Trigonal Ti2NbCAs2 from first principles

This crystal was derived from Ti2NbCN2 (P3m1; itself made from TiN by substitution) by replacing N by As.

Method
VASP relaxed the cell in PBEsol, with PBE PAW potentials (C, Ti_sv, As, Nb_sv), a 520 eV cutoff, Gaussian smearing of 0.1 eV. A copy was also relaxed with the machine-learned potential SevenNet-l3i5.

Computing times, on virtual CPUs of a shared server
Method | k-points | One run
PBEsol (VASP) | 13×13×5 | 2 min on 1 CPU
revTPSS (VASP) | 13×13×5 | 3.9 min on 2 CPUs
SevenNet-l3i5 | n/a | under 1 s on 1 CPU
One run is the wall time to compute the 6-atom cell from scratch, at fixed geometry with those k-points, plus any analysis of its bands, orbitals and charges, which differs between methods.

The density of states is a broadened average over interpolated bands, and can be 20% or more from the value at the Fermi level itself. The formation energy's elemental references include diamond-cubic C.

Properties
Property | Method and value
Formation energy (eV/atom) | PBEsol gives −0.734, SevenNet-l3i5 gives −0.778
Volume per atom (Å³) | PBEsol gives 14.61, SevenNet-l3i5 gives 15.05
Bulk modulus (GPa) | SevenNet-l3i5 gives 145
Density of states at E_F (states/eV per atom) | PBEsol gives 0.65

It has no band gap in PBEsol, and the states at the Fermi level are mainly Ti d and Nb d.

Stability
At 0 K, SevenNet-l3i5 finds no imaginary vibration in a supercell of 24 atoms.

Structure
data_Ti2NbCAs2
_symmetry_space_group_name_H-M 'P3m1'
_symmetry_Int_Tables_number 156
_cell_length_a 3.317
_cell_length_b 3.317
_cell_length_c 9.199
_cell_angle_alpha 90
_cell_angle_beta 90
_cell_angle_gamma 120
loop_
_atom_site_label
_atom_site_fract_x
_atom_site_fract_y
_atom_site_fract_z
C1 0 0 0.4945
As1 0.3333 0.6667 0.8198
As2 0.6667 0.3333 0.1843
Ti1 0 0 0.0042
Ti2 0.3333 0.6667 0.3796
Nb1 0.6667 0.3333 0.6176